Relaxed structures: Na2SeO4

One point defect at a time was put into Na2SeO4: O vacancy; Se-on-Na antisite; Se vacancy. The perfect cell has 28 atoms. Its lattice was held, and the atoms relaxed.

A neutral O vacancy in Na2SeO4 (Fddd), 28-atom cell, relaxed in r2SCAN (VASP):
27
Lattice="-6.0852 0 0 0 -5.0362 -6.2676 0 -5.0362 6.2676" pbc="T T T"
Se -3.024 -5.034 -6.239
O -5.506 -6.626 -4.128
O -0.503 -3.532 -3.963
Na -1.489 -5.571 -3.138
Na -4.576 -4.353 -3.073
O -3.587 -6.53 -2.296
O -2.503 -3.498 -2.267
O -0.855 -6.121 -0.903
O -4.016 -0.92 -0.926
O -2.054 -9.037 -0.83
O -5.178 -3.997 -0.829
Na -2.991 -6.913 -0.113
Na -0.041 -1.853 -0.141
Se -6.036 -5.107 0.045
Na -3.026 -3.189 -0.044
Na -6.001 -8.294 0.089
O -4.989 -6.081 0.894
O -2.1 -1.064 0.894
O -3.926 -9.065 0.987
O -0.981 -4.271 1.034
O -3.598 -3.587 2.234
Se -1.672 -7.508 2.933
Se -4.542 -2.53 3.098
Na -4.817 -5.652 3.198
Na -1.493 -4.199 3.26
O -0.793 -6.431 3.919
O -5.474 -3.483 4.082

A neutral O vacancy in Na2SeO4 (Fddd), 28-atom cell, relaxed in PBE (VASP):
27
Lattice="-6.2 0 0 0 -5.1756 -6.3917 0 -5.1756 6.3917" pbc="T T T"
Se -3.083 -5.167 -6.37
O -5.618 -6.837 -4.223
O -0.491 -3.642 -4.014
Na -1.504 -5.719 -3.207
Na -4.64 -4.464 -3.117
O -3.673 -6.71 -2.368
O -2.532 -3.585 -2.299
O -0.871 -6.282 -0.905
O -4.089 -0.921 -0.948
O -2.098 -9.293 -0.847
O -5.289 -4.125 -0.825
Na -3.061 -7.118 -0.17
Na -0.045 -1.915 -0.159
Na -3.085 -3.269 -0.035
Na -6.122 -8.519 0.106
Se -6.156 -5.255 0.059
O -5.086 -6.239 0.914
O -2.142 -1.071 0.893
O -3.995 -9.326 0.996
O -1.002 -4.416 1.062
O -3.668 -3.669 2.288
Se -1.674 -7.737 3.007
Se -4.637 -2.596 3.148
Na -4.925 -5.774 3.268
Na -1.528 -4.336 3.331
O -0.792 -6.625 3.992
O -5.58 -3.557 4.153

A neutral Se-on-Na antisite in Na2SeO4 (Fddd), 28-atom cell, spin-polarized, relaxed in r2SCAN (VASP):
28
Lattice="-6.0852 0 0 0 -5.0362 -6.2676 0 -5.0362 6.2676" pbc="T T T"
O -2.06 -5.796 -5.292
O -5.428 -6.494 -4.143
O -0.645 -3.466 -3.944
Na -4.537 -4.369 -3.213
Na -1.427 -5.681 -3.08
Se -1.586 -2.492 -3.011
O -3.475 -6.595 -2.373
O -2.49 -3.609 -2.074
O -5.475 -4.13 -1.163
O -2.083 -8.934 -0.91
O -1.055 -6.15 -0.768
Se -3.043 -9.939 0
Na 0 -8.288 0
Na -3.043 -6.835 0
Se 0 -5.141 0
Se -3.043 -3.525 0
Na 0 -1.927 0
O -5.03 -6.15 0.768
O -4.002 -8.934 0.91
O -0.61 -4.13 1.163
O -3.595 -3.609 2.074
O -2.61 -6.595 2.373
Se -4.499 -2.492 3.011
Na -4.658 -5.681 3.08
Na -1.548 -4.369 3.213
O -5.44 -3.466 3.944
O -0.657 -6.494 4.143
O -4.026 -5.796 5.292

A neutral Se-on-Na antisite in Na2SeO4 (Fddd), 28-atom cell, spin-polarized, relaxed in PBE (VASP):
28
Lattice="-6.2 0 0 0 -5.1756 -6.3917 0 -5.1756 6.3917" pbc="T T T"
O -2.1 -5.928 -5.412
O -5.547 -6.69 -4.221
O -0.675 -3.567 -3.994
Na -4.621 -4.506 -3.273
Na -1.464 -5.834 -3.148
Se -1.612 -2.567 -3.045
O -3.54 -6.804 -2.454
O -2.517 -3.702 -2.069
O -5.547 -4.269 -1.161
O -2.127 -9.179 -0.928
O -1.064 -6.311 -0.789
Se -3.1 -10.194 0
Na 0 -8.503 0
Na -3.1 -7.008 0
Se 0 -5.289 0
Se -3.1 -3.575 0
Na 0 -1.983 0
O -5.135 -6.311 0.789
O -4.073 -9.179 0.928
O -0.653 -4.269 1.161
O -3.683 -3.702 2.069
O -2.66 -6.804 2.454
Se -4.588 -2.567 3.045
Na -4.735 -5.834 3.148
Na -1.579 -4.506 3.273
O -5.525 -3.567 3.994
O -0.653 -6.69 4.221
O -4.099 -5.928 5.412

A neutral Se vacancy in Na2SeO4 (Fddd), 28-atom cell, spin-polarized, relaxed in r2SCAN (VASP):
{"group": "C222", "cell": {"a": 10.072, "b": 12.535, "c": 6.085}, "sites": [["Na", "4e", 0.1763, 0, 0], ["Na", "4f", 0.1953, 0.5, 0.5], ["Na", "8l", 0.0613, 0.246, 0.741], ["O", "8l", 0.0751, 0.0573, 0.6235], ["O", "8l", 0.1, 0.4266, 0.8445], ["O", "8l", 0.1489, 0.1788, 0.0814], ["O", "8l", 0.1532, 0.3238, 0.3973], ["Se", "2b", 0, 0.5, 0], ["Se", "4k", 0.25, 0.25, 0.2381]]}
